Relaxed structures: Mg4CdZnO6

One point defect at a time was put into Mg4CdZnO6: Mg vacancy (site 1 of 2); Zn-on-Mg antisite (site 1 of 2). The perfect cell has 24 atoms. Its lattice was held, and the atoms relaxed.

Mg4CdZnO6 (C2/m), relaxed in r2SCAN:
{"group": "C2/m", "cell": {"a": 15.89, "b": 3.038, "c": 5.282, "beta": 109.26}, "sites": [["Cd", "2d", 0, 0.5, 0.5], ["Mg", "4i", 0.1693, 0, 0.8381], ["Mg", "4i", 0.17, 0.5, 0.3351], ["O", "4i", 0.0886, 0.5, 0.9355], ["O", "4i", 0.0947, 0, 0.417], ["O", "4i", 0.249, 0.5, 0.753], ["Zn", "2a", 0, 0, 0]]}

Mg4CdZnO6 (C2/m), relaxed in r2SCAN+D3(BJ):
{"group": "C2/m", "cell": {"a": 15.822, "b": 3.024, "c": 5.257, "beta": 109.25}, "sites": [["Cd", "2d", 0, 0.5, 0.5], ["Mg", "4i", 0.1693, 0, 0.8382], ["Mg", "4i", 0.1702, 0.5, 0.3352], ["O", "4i", 0.0887, 0.5, 0.9357], ["O", "4i", 0.0948, 0, 0.4169], ["O", "4i", 0.2489, 0.5, 0.7529], ["Zn", "2a", 0, 0, 0]]}

A neutral Mg vacancy (site 1 of 2) in Mg4CdZnO6 (C2/m), 24-atom cell, spin-polarized, relaxed in r2SCAN:
23
Lattice="0 -6.0758 0 -1.7731 -3.0379 4.9756 -6.1856 1.519 -4.986" pbc="T T T"
O -5.211 -3.03 -3.769
O -5.335 -0.003 -3.702
Mg -4.318 -4.539 -2.513
Mg -4.319 -1.54 -2.506
Cd -7.029 -3.032 -2.443
O -3.455 -3.042 -1.337
O -3.533 0 -1.281
O -6.107 -4.699 -1.222
O -6.112 -1.38 -1.215
Zn -0.017 -6.078 0.006
Zn -7.93 -4.55 0.005
Mg -2.804 -4.512 -0.037
Mg -2.786 -1.558 -0.048
Mg -5.222 -6.081 0.07
O -1.862 -6.082 1.139
O -1.909 -3.033 1.153
O -4.363 -7.514 1.315
O -4.36 -4.637 1.314
Mg -3.657 -3.045 2.39
Mg -3.55 -6.061 2.5
Cd -0.955 -1.526 2.455
O -2.706 -7.594 3.775
O -2.703 -4.562 3.808

A neutral Mg vacancy (site 1 of 2) in Mg4CdZnO6 (C2/m), 24-atom cell, spin-polarized, relaxed in PBEsol:
23
Lattice="0 -6.0835 0 -1.7747 -3.0418 4.9809 -6.1812 1.5209 -4.9877" pbc="T T T"
O -5.206 -3.035 -3.768
O -5.332 -0.005 -3.724
Mg -4.339 -4.552 -2.514
Mg -4.341 -1.534 -2.507
Cd -7.021 -3.035 -2.443
O -3.458 -3.045 -1.335
O -3.539 0 -1.278
O -6.12 -4.696 -1.224
O -6.123 -1.395 -1.214
Zn -7.888 -4.544 -0.001
Mg -2.789 -4.524 -0.035
Mg -2.778 -1.556 -0.043
Zn -7.937 -1.533 -0.005
Mg -5.233 -6.088 0.059
O -1.862 -6.086 1.141
O -1.913 -3.038 1.157
O -4.362 -7.523 1.323
O -4.361 -4.644 1.319
Mg -3.647 -3.05 2.413
Mg -3.534 -6.069 2.514
Cd -0.954 -1.53 2.456
O -2.713 -7.604 3.794
O -2.714 -4.562 3.805

A neutral Mg vacancy (site 1 of 2) in Mg4CdZnO6 (C2/m), 24-atom cell, spin-polarized, relaxed in r2SCAN+D3(BJ):
23
Lattice="0 -6.0479 0 -1.7645 -3.024 4.9522 -6.1596 1.512 -4.9639" pbc="T T T"
O -5.189 -3.017 -3.755
O -5.304 -0.002 -3.69
Mg -4.302 -4.52 -2.503
Mg -4.304 -1.53 -2.496
Cd -6.998 -3.019 -2.429
O -3.447 -3.028 -1.33
O -3.519 0.001 -1.274
O -6.076 -4.674 -1.214
O -6.08 -1.378 -1.207
Zn -0.012 -6.05 0.007
Zn -7.894 -4.529 0.004
Mg -2.792 -4.492 -0.038
Mg -2.776 -1.551 -0.049
Mg -5.197 -6.053 0.069
O -1.856 -6.054 1.132
O -1.898 -3.02 1.145
O -4.345 -7.483 1.306
O -4.343 -4.613 1.305
Mg -3.639 -3.032 2.383
Cd -0.948 -1.519 2.444
Mg -3.534 -6.033 2.488
O -2.699 -7.56 3.757
O -2.697 -4.539 3.788

A neutral Zn-on-Mg antisite (site 1 of 2) in Mg4CdZnO6 (C2/m), 24-atom cell, relaxed in r2SCAN:
24
Lattice="0 -6.0758 0 -1.7731 -3.0379 4.9756 -6.1856 1.519 -4.986" pbc="T T T"
Zn -6.185 -1.519 -4.985
O -5.202 -3.037 -3.779
O -5.222 -0.001 -3.776
Mg -4.378 -4.556 -2.495
Cd -7.07 -3.036 -2.497
Mg -4.378 -1.519 -2.495
O -3.522 -3.038 -1.292
O -3.546 0 -1.277
O -6.057 -4.568 -1.148
O -6.056 -1.508 -1.147
Mg -5.262 -6.076 0.02
Zn -0.004 -6.076 0
Mg -2.703 -4.555 -0.029
Zn -5.25 -3.038 0.02
Mg -2.703 -1.521 -0.031
O -1.909 -6.074 1.127
O -1.919 -3.04 1.129
O -4.403 -7.577 1.278
O -4.404 -4.574 1.278
Mg -3.565 -6.074 2.489
Mg -3.586 -3.039 2.478
Cd -0.903 -1.521 2.482
O -2.755 -7.595 3.776
O -2.751 -4.556 3.774

A neutral Zn-on-Mg antisite (site 1 of 2) in Mg4CdZnO6 (C2/m), 24-atom cell, relaxed in PBEsol:
24
Lattice="0 -6.0835 0 -1.7747 -3.0418 4.9809 -6.1812 1.5209 -4.9877" pbc="T T T"
Zn -6.18 -1.52 -4.987
O -5.202 -3.041 -3.781
O -5.221 -0.001 -3.781
Mg -4.381 -4.562 -2.498
Cd -7.066 -3.04 -2.496
Mg -4.381 -1.521 -2.498
O -3.52 -3.042 -1.292
O -3.546 0 -1.276
O -6.059 -4.571 -1.144
O -6.057 -1.513 -1.143
Mg -5.262 -6.084 0.022
Mg -2.702 -4.56 -0.028
Zn -5.245 -3.042 0.024
Mg -2.702 -1.523 -0.029
Zn -0.003 -0.001 0
O -1.905 -6.082 1.129
O -1.914 -3.044 1.132
O -4.402 -7.587 1.281
O -4.403 -4.58 1.28
Mg -3.557 -6.082 2.495
Mg -3.581 -3.043 2.483
Cd -0.904 -1.523 2.484
O -2.752 -7.605 3.782
O -2.75 -4.562 3.779

A neutral Zn-on-Mg antisite (site 1 of 2) in Mg4CdZnO6 (C2/m), 24-atom cell, relaxed in r2SCAN+D3(BJ):
24
Lattice="0 -6.0479 0 -1.7645 -3.024 4.9522 -6.1596 1.512 -4.9639" pbc="T T T"
O -5.178 -3.023 -3.762
O -5.199 -0.001 -3.759
Mg -4.36 -4.536 -2.485
Cd -7.04 -3.022 -2.487
Mg -4.36 -1.512 -2.485
O -3.507 -3.024 -1.287
O -3.532 0 -1.272
O -6.029 -4.548 -1.142
O -6.029 -1.5 -1.141
Mg -5.236 -6.048 0.02
Zn -0.004 -6.048 0
Mg -2.694 -4.534 -0.031
Zn -5.224 -3.024 0.021
Zn 0 -3.024 0.001
Mg -2.693 -1.514 -0.032
O -1.902 -6.046 1.12
O -1.912 -3.026 1.122
O -4.383 -7.542 1.272
O -4.384 -4.554 1.271
Mg -3.548 -6.047 2.477
Mg -3.569 -3.025 2.467
Cd -0.899 -1.514 2.47
O -2.745 -7.561 3.757
O -2.741 -4.535 3.755
